Relaxed structures: Pb2SnTiO6

In Pb2SnTiO6, every Pb atom was replaced by Ge, Sr or Ba. Each began in the structure of Pb2SnTiO6, and the atoms and the lattice relaxed within its symmetry.

Ba2SnTiO6 (P4/mmm), held on the lattice of Pb2SnTiO6, relaxed in PBE (VASP):
{"group": "P4/mmm", "cell": {"a": 4.06, "c": 8.061}, "sites": [["Ba", "2g", 0, 0, 0.2427], ["O", "2e", 0, 0.5, 0.5], ["O", "2f", 0, 0.5, 0], ["O", "2h", 0.5, 0.5, 0.2407], ["Sn", "1d", 0.5, 0.5, 0.5], ["Ti", "1c", 0.5, 0.5, 0]]}
